Relaxed structures from a DFT study of interstitial B in GeSi (F-43m); ordered model

They can include metastable forms, forms that only their symmetry keeps from distorting, and reference structures, such as a clean host or a free molecule. Many lattices were held, and may come from another functional.

A supercell with the defect (1 B, 32 Ge and 32 Si atoms, charge +1), relaxed in r2SCAN:
65
Lattice="0 11.1066 0 -11.1066 0 0 0 0 11.1066" pbc="T T T"
Ge -5.532 0.001 0
Ge -8.33 2.781 0.019
Ge -5.544 5.544 0.021
Ge -0.001 5.532 0
Ge -2.781 8.329 0.019
Ge -8.424 8.424 0.05
Si -9.719 1.35 1.349
Si -1.35 9.719 1.349
Si -4.155 1.391 1.391
Si -6.939 4.164 1.399
Si -1.392 4.154 1.391
Si -9.757 6.933 1.398
Si -4.165 6.939 1.399
Si -6.934 9.756 1.398
Ge -8.33 0.02 2.78
Ge -11.105 2.752 2.751
Ge -5.548 2.777 2.776
Ge -2.777 5.548 2.776
Ge -8.328 5.557 2.773
Ge -5.557 8.328 2.772
Ge -0.02 8.33 2.78
Ge -2.752 11.104 2.751
Si -9.722 9.722 4.142
Si -6.939 1.399 4.164
Si -1.391 1.391 4.154
Si -9.723 4.154 4.154
Si -4.163 4.163 4.162
Si -6.936 6.935 4.157
Si -1.4 6.939 4.164
Si -4.155 9.723 4.154
Ge -5.544 0.022 5.543
Ge -0.001 0.001 5.531
Ge -2.777 2.777 5.547
Ge -5.55 5.55 5.549
Ge -0.022 5.544 5.543
Ge -8.333 8.332 5.517
Ge -8.328 2.773 5.556
Ge -2.774 8.328 5.556
Si -9.757 1.398 6.933
Si -4.165 1.399 6.938
Si -6.936 4.158 6.935
Si -1.4 4.164 6.938
Si -4.158 6.935 6.935
Si -1.399 9.756 6.933
Si -9.733 6.959 6.958
Si -6.959 9.733 6.958
Ge -2.782 0.02 8.329
Ge -5.557 2.773 8.327
Ge -0.021 2.781 8.329
Ge -8.333 5.517 8.332
Ge -2.774 5.557 8.327
Ge -5.518 8.332 8.332
Ge -8.425 0.051 8.424
Ge -0.051 8.424 8.423
Si -8.589 8.589 8.588
Si -1.35 1.35 9.718
Si -9.722 4.143 9.721
Si -4.155 4.154 9.722
Si -6.959 6.959 9.732
Si -4.143 9.721 9.721
Si -6.933 1.398 9.756
Si -1.398 6.933 9.756
B -9.754 9.753 9.753
Ge -10.993 10.993 10.992
Ge -2.752 2.752 11.104

A supercell with the defect (1 B, 108 Ge and 108 Si atoms, charge +1), relaxed in r2SCAN:
217
Lattice="0 16.6599 0 -16.6599 0 0 0 0 16.6599" pbc="T T T"
Ge -11.089 0.005 0.005
Ge -5.551 0.001 0.001
Ge -2.749 2.75 -0.001
Ge -13.887 2.791 0.019
Ge -8.327 2.779 0.001
Ge -5.543 5.543 -0.001
Ge -11.106 5.554 0.002
Ge 0 5.552 0.001
Ge -13.881 8.323 0.008
Ge -8.33 8.33 0.002
Ge -2.779 8.327 0.001
Ge -11.102 11.107 0.024
Ge -5.554 11.106 0.002
Ge -0.006 11.089 0.006
Ge -8.322 13.882 0.008
Ge -2.79 13.888 0.019
Ge -13.981 13.981 0.053
Si -15.271 1.349 1.351
Si -9.711 1.396 1.397
Si -4.159 1.386 1.387
Si -12.492 4.174 1.399
Si -6.939 4.165 1.39
Si -1.386 4.158 1.387
Si -15.274 6.937 1.393
Si -9.719 6.941 1.39
Si -4.166 6.937 1.39
Si -12.498 9.714 1.395
Si -6.942 9.717 1.39
Si -1.398 9.709 1.398
Si -15.312 12.49 1.402
Si -9.712 12.497 1.397
Si -4.174 12.491 1.399
Si -12.491 15.312 1.404
Si -6.938 15.274 1.393
Si -1.35 15.272 1.351
Ge 0.001 2.75 2.749
Ge -13.887 0.02 2.792
Ge -8.327 0.001 2.779
Ge -2.75 -0.001 2.751
Ge -11.105 2.781 2.781
Ge -5.549 2.775 2.775
Ge -2.775 5.549 2.775
Ge -13.884 5.555 2.782
Ge -8.328 5.554 2.777
Ge -11.107 8.328 2.78
Ge -5.554 8.328 2.777
Ge 0 8.327 2.779
Ge -13.878 11.116 2.772
Ge -8.327 11.106 2.782
Ge -2.781 11.105 2.781
Ge -11.115 13.879 2.772
Ge -5.554 13.885 2.782
Ge -0.019 13.888 2.79
Si -15.274 4.148 4.149
Si -4.149 15.272 4.15
Si -12.492 1.399 4.175
Si -6.939 1.389 4.166
Si -1.387 1.386 4.159
Si -9.716 4.167 4.168
Si -4.165 4.164 4.165
Si -12.497 6.942 4.169
Si -6.942 6.941 4.167
Si -1.39 6.937 4.166
Si -15.275 9.723 4.161
Si -9.719 9.718 4.167
Si -4.168 9.715 4.168
Si -12.498 12.497 4.169
Si -6.942 12.495 4.17
Si -1.398 12.491 4.174
Si -15.272 15.271 4.166
Si -9.723 15.275 4.161
Ge -5.544 -0.001 5.544
Ge -2.775 2.775 5.55
Ge 0.001 5.543 5.543
Ge -11.106 0.003 5.553
Ge -0.001 0.001 5.551
Ge -13.884 2.783 5.555
Ge -8.327 2.777 5.554
Ge -11.106 5.555 5.554
Ge -5.553 5.553 5.553
Ge -13.884 8.333 5.552
Ge -8.33 8.33 5.554
Ge -2.777 8.328 5.554
Ge -11.107 11.107 5.554
Ge -5.554 11.106 5.555
Ge -0.002 11.106 5.554
Ge -13.885 13.885 5.555
Ge -8.332 13.886 5.552
Ge -2.782 13.885 5.555
Si -15.274 1.392 6.938
Si -9.718 1.389 6.943
Si -4.166 1.389 6.939
Si -12.497 4.17 6.942
Si -6.942 4.166 6.942
Si -1.39 4.165 6.939
Si -15.275 6.937 6.938
Si -9.718 6.942 6.943
Si -4.166 6.941 6.942
Si -12.496 9.717 6.942
Si -6.943 9.717 6.943
Si -1.39 9.717 6.943
Si -15.274 12.495 6.941
Si -9.717 12.495 6.941
Si -4.169 12.495 6.942
Si -12.495 15.274 6.94
Si -6.938 15.273 6.939
Si -1.393 15.274 6.938
Ge -13.881 0.008 8.322
Ge -8.331 0.002 8.331
Ge -2.779 0.001 8.327
Ge -11.106 2.783 8.327
Ge -5.554 2.777 8.328
Ge 0 2.779 8.327
Ge -13.884 5.552 8.333
Ge -8.329 5.555 8.329
Ge -2.777 5.554 8.328
Ge -11.107 8.33 8.329
Ge -5.554 8.33 8.33
Ge -0.002 8.33 8.33
Ge -13.887 11.104 8.326
Ge -8.329 11.107 8.33
Ge -2.782 11.106 8.327
Ge -11.103 13.889 8.326
Ge -5.551 13.886 8.332
Ge -0.008 13.882 8.322
Si -12.498 1.396 9.713
Si -6.942 1.389 9.719
Si -1.397 1.396 9.711
Si -15.275 4.16 9.724
Si -9.719 4.167 9.719
Si -4.167 4.166 9.716
Si -12.496 6.942 9.718
Si -6.942 6.942 9.718
Si -1.39 6.941 9.719
Si -15.273 9.722 9.722
Si -9.717 9.716 9.717
Si -4.167 9.718 9.719
Si -12.486 12.485 9.703
Si -6.941 12.495 9.717
Si -1.397 12.497 9.713
Si -15.28 15.279 9.696
Si -9.723 15.271 9.723
Si -4.161 15.274 9.724
Ge -11.106 0.025 11.106
Ge -5.553 0.002 11.106
Ge -0.005 0.005 11.089
Ge -13.878 2.773 11.116
Ge -8.327 2.783 11.106
Ge -2.78 2.781 11.105
Ge -11.106 5.555 11.107
Ge -5.554 5.555 11.106
Ge -0.002 5.554 11.106
Ge -13.888 8.328 11.104
Ge -8.329 8.33 11.107
Ge -2.78 8.328 11.107
Ge -11.104 11.105 11.105
Ge -5.554 11.107 11.107
Ge -0.024 11.107 11.102
Ge -13.884 13.887 11.064
Ge -8.325 13.889 11.104
Ge -2.772 13.879 11.116
Si -15.312 1.402 12.492
Si -9.713 1.396 12.499
Si -4.175 1.399 12.492
Si -12.498 4.169 12.498
Si -6.942 4.17 12.497
Si -1.399 4.174 12.492
Si -15.274 6.94 12.496
Si -9.718 6.942 12.496
Si -4.169 6.942 12.497
Si -12.487 9.704 12.487
Si -6.942 9.717 12.496
Si -1.395 9.714 12.498
Si -15.285 12.519 12.516
Si -9.702 12.485 12.486
Si -4.169 12.497 12.498
Si -12.516 15.287 12.516
Si -6.94 15.274 12.496
Si -1.404 15.312 12.491
Ge -8.322 0.008 13.881
Ge -2.791 0.02 13.888
Ge -11.116 2.773 13.878
Ge -5.555 2.783 13.884
Ge -0.019 2.791 13.887
Ge -13.885 5.556 13.885
Ge -8.333 5.552 13.884
Ge -2.782 5.555 13.884
Ge -11.104 8.328 13.888
Ge -5.552 8.333 13.884
Ge -0.007 8.323 13.881
Ge -13.886 11.068 13.886
Ge -8.326 11.104 13.888
Ge -2.772 11.116 13.878
Ge -11.064 13.887 13.884
Ge -5.555 13.885 13.885
Ge -13.986 0.053 13.987
Ge -0.053 13.981 13.981
Si -14.142 14.142 14.142
Si -1.35 1.349 15.271
Si -12.492 1.402 15.313
Si -6.938 1.392 15.275
Si -4.148 4.148 15.274
Si -15.272 4.165 15.272
Si -9.724 4.16 15.276
Si -12.496 6.94 15.274
Si -6.938 6.937 15.275
Si -1.392 6.937 15.274
Si -15.28 9.697 15.28
Si -9.722 9.722 15.273
Si -4.161 9.722 15.275
Si -12.516 12.519 15.286
Si -6.94 12.495 15.274
Si -1.402 12.49 15.312
B -15.306 15.304 15.306
Si -9.696 15.279 15.281
Si -4.166 15.271 15.272
Ge -16.545 16.549 16.546

A supercell with the defect (1 B, 32 Ge and 32 Si atoms, charge +1), relaxed in HSE06 with r2SCAN's correction to the forces for the k-mesh:
65
Lattice="0 11.0927 0 -11.0927 0 0 0 0 11.0927" pbc="T T T"
Ge -5.527 0.004 0.003
Ge -2.749 2.75 0.001
Ge -8.321 2.781 0.023
Ge -5.535 5.537 0.028
Ge -0.002 5.528 0.003
Ge -2.779 8.323 0.022
Ge -8.417 8.418 0.051
Si -9.71 1.349 1.351
Si -4.153 1.391 1.394
Si -6.934 4.161 1.403
Si -1.393 4.151 1.393
Si -9.748 6.927 1.4
Si -4.162 6.933 1.403
Si -6.929 9.746 1.4
Si -1.35 9.709 1.351
Ge -2.749 0.001 2.75
Ge 0.001 2.75 2.749
Ge -8.322 0.023 2.78
Ge -5.543 2.778 2.777
Ge -2.775 5.544 2.776
Ge -8.319 5.556 2.773
Ge -5.554 8.321 2.773
Ge -0.022 8.323 2.78
Si -9.712 9.71 4.143
Si -6.935 1.401 4.163
Si -1.393 1.391 4.153
Si -9.713 4.149 4.151
Si -4.162 4.161 4.163
Si -6.931 6.93 4.159
Si -1.402 6.933 4.163
Si -4.151 9.712 4.152
Ge -5.535 0.029 5.535
Ge -0.003 0.004 5.527
Ge -2.776 2.777 5.544
Ge -5.545 5.547 5.546
Ge -0.027 5.537 5.535
Ge -8.325 8.326 5.52
Ge -8.32 2.773 5.555
Ge -2.772 8.321 5.555
Si -9.748 1.397 6.929
Si -4.162 1.4 6.935
Si -6.931 4.156 6.932
Si -1.403 4.161 6.935
Si -9.732 6.945 6.948
Si -4.159 6.93 6.932
Si -6.946 9.732 6.947
Si -1.399 9.746 6.929
Ge -2.779 0.023 8.322
Ge -5.553 2.773 8.32
Ge -0.022 2.781 8.322
Ge -8.324 5.519 8.325
Ge -2.772 5.555 8.32
Ge -5.519 8.326 8.325
Ge -8.416 0.052 8.417
Ge -0.05 8.418 8.417
Si -8.58 8.581 8.581
Si -1.35 1.349 9.71
Si -6.928 1.397 9.749
Si -9.712 4.14 9.712
Si -4.151 4.149 9.714
Si -6.948 6.945 9.733
Si -1.399 6.927 9.749
B -9.744 9.742 9.744
Si -4.143 9.71 9.713
Ge -10.979 10.981 10.979

A supercell with the defect (1 B, 32 Ge and 32 Si atoms, charge +1), relaxed in PBEsol with r2SCAN's correction to the forces for the k-mesh:
65
Lattice="0 11.1205 0 -11.1205 0 0 0 0 11.1205" pbc="T T T"
Ge -5.542 0.004 0.004
Ge -8.343 2.788 0.026
Ge -2.753 2.754 0.001
Ge -5.546 5.548 0.031
Ge -0.003 5.543 0.004
Ge -2.785 8.345 0.024
Ge -8.457 8.462 0.04
Si -9.739 1.346 1.348
Si -1.348 9.74 1.348
Si -4.164 1.396 1.397
Si -6.954 4.173 1.409
Si -1.397 4.163 1.397
Si -9.769 6.948 1.4
Si -4.172 6.952 1.408
Si -6.95 9.771 1.403
Ge -8.344 0.026 2.789
Ge -2.754 0.003 2.754
Ge -5.557 2.785 2.784
Ge 0 2.754 2.753
Ge -8.342 5.572 2.781
Ge -2.784 5.558 2.784
Ge -5.57 8.343 2.779
Ge -0.023 8.345 2.785
Si -6.954 1.408 4.174
Si -1.396 1.396 4.164
Si -9.738 4.157 4.16
Si -4.172 4.171 4.173
Si -6.948 6.948 4.17
Si -1.407 6.952 4.173
Si -9.739 9.736 4.152
Si -4.16 9.737 4.16
Ge -5.548 0.032 5.549
Ge -0.004 0.004 5.542
Ge -0.03 5.548 5.547
Ge -8.346 8.348 5.533
Ge -8.343 2.78 5.573
Ge -2.783 2.785 5.557
Ge -5.559 5.56 5.56
Ge -2.778 8.343 5.571
Si -6.949 4.169 6.95
Si -4.169 6.948 6.949
Si -9.772 1.398 6.952
Si -4.173 1.408 6.954
Si -1.408 4.173 6.955
Si -9.766 6.97 6.971
Si -6.973 9.768 6.973
Si -1.402 9.771 6.95
Ge -2.788 0.026 8.344
Ge -5.572 2.78 8.343
Ge -0.025 2.788 8.344
Ge -8.348 5.533 8.349
Ge -2.78 5.572 8.343
Ge -5.532 8.348 8.347
Ge -8.466 0.039 8.466
Ge -0.04 8.462 8.458
Si -8.557 8.553 8.558
Si -1.348 1.346 9.74
Si -9.739 4.15 9.739
Si -4.16 4.158 9.738
B -9.747 9.74 9.747
Si -4.152 9.736 9.739
Si -6.951 1.398 9.773
Si -1.399 6.948 9.77
Si -6.971 6.97 9.767
Ge -10.988 10.991 10.988
